Relaxed structures: Ba2TiSnO6

Biaxial strain was applied to Ba2TiSnO6 in the (001) plane. Positive strain is tensile. The atoms and the rest of the lattice relaxed, so that the only stress is the imposed one.

Ba2TiSnO6 (Fm-3m), relaxed in AM05 (SIESTA):
{"group": "Fm-3m", "cell": {"a": 8.143}, "sites": [["Ba", "8c", 0.25, 0.25, 0.25], ["O", "24e", 0, 0, 0.2575], ["Sn", "4a", 0, 0, 0], ["Ti", "4b", 0, 0, 0.5]]}

Ba2TiSnO6 (Fm-3m), -0.75% biaxial strain in the (001) plane, relaxed in PBEsol (VASP):
{"group": "I4/mmm", "cell": {"a": 5.681, "c": 8.136}, "sites": [["Ba", "4d", 0, 0.5, 0.25], ["O", "4e", 0, 0, 0.2437], ["O", "8h", 0.2435, 0.2435, 0], ["Sn", "2b", 0, 0, 0.5], ["Ti", "2a", 0, 0, 0]]}

Ba2TiSnO6 (Fm-3m), -0.75% biaxial strain in the (001) plane, relaxed in AM05 (SIESTA):
{"group": "I4/mmm", "cell": {"a": 5.715, "c": 8.182}, "sites": [["Ba", "4d", 0, 0.5, 0.25], ["O", "4e", 0, 0, 0.2427], ["O", "8h", 0.2424, 0.2424, 0], ["Sn", "2b", 0, 0, 0.5], ["Ti", "2a", 0, 0, 0]]}

Ba2TiSnO6 (Fm-3m), -1.5% biaxial strain in the (001) plane, relaxed in PBEsol (VASP):
{"group": "I4/mmm", "cell": {"a": 5.638, "c": 8.18}, "sites": [["Ba", "4d", 0, 0.5, 0.25], ["O", "4e", 0, 0, 0.2438], ["O", "8h", 0.2434, 0.2434, 0], ["Sn", "2b", 0, 0, 0.5], ["Ti", "2a", 0, 0, 0]]}

Ba2TiSnO6 (Fm-3m), -1.5% biaxial strain in the (001) plane, relaxed in AM05 (SIESTA):
{"group": "I4/mmm", "cell": {"a": 5.672, "c": 8.223}, "sites": [["Ba", "4d", 0, 0.5, 0.25], ["O", "4e", 0, 0, 0.243], ["O", "8h", 0.2423, 0.2423, 0], ["Sn", "2b", 0, 0, 0.5], ["Ti", "2a", 0, 0, 0]]}

Ba2TiSnO6 (Fm-3m), -2.25% biaxial strain in the (001) plane, relaxed in PBEsol (VASP):
{"group": "I4/mmm", "cell": {"a": 5.595, "c": 8.226}, "sites": [["Ba", "4d", 0, 0.5, 0.25], ["O", "4e", 0, 0, 0.244], ["O", "8h", 0.2434, 0.2434, 0], ["Sn", "2b", 0, 0, 0.5], ["Ti", "2a", 0, 0, 0]]}

Ba2TiSnO6 (Fm-3m), -2.25% biaxial strain in the (001) plane, relaxed in AM05 (SIESTA):
{"group": "I4/mmm", "cell": {"a": 5.628, "c": 8.267}, "sites": [["Ba", "4d", 0, 0.5, 0.25], ["O", "4e", 0, 0, 0.2432], ["O", "8h", 0.2423, 0.2423, 0], ["Sn", "2b", 0, 0, 0.5], ["Ti", "2a", 0, 0, 0]]}

Ba2TiSnO6 (Fm-3m), -2.25% biaxial strain in the (001) plane, other dimensions held, relaxed in PBEsol (VASP):
{"group": "I4/mmm", "cell": {"a": 5.595, "c": 8.094}, "sites": [["Ba", "4d", 0, 0.5, 0.25], ["O", "4e", 0, 0, 0.2438], ["O", "8h", 0.2435, 0.2435, 0], ["Sn", "2b", 0, 0, 0.5], ["Ti", "2a", 0, 0, 0]]}

Ba2TiSnO6 (Fm-3m), -2.25% biaxial strain in the (001) plane, other dimensions held, relaxed in AM05 (SIESTA):
{"group": "I4/mmm", "cell": {"a": 5.628, "c": 8.143}, "sites": [["Ba", "4d", 0, 0.5, 0.25], ["O", "4e", 0, 0, 0.2429], ["O", "8h", 0.2425, 0.2425, 0], ["Sn", "2b", 0, 0, 0.5], ["Ti", "2a", 0, 0, 0]]}
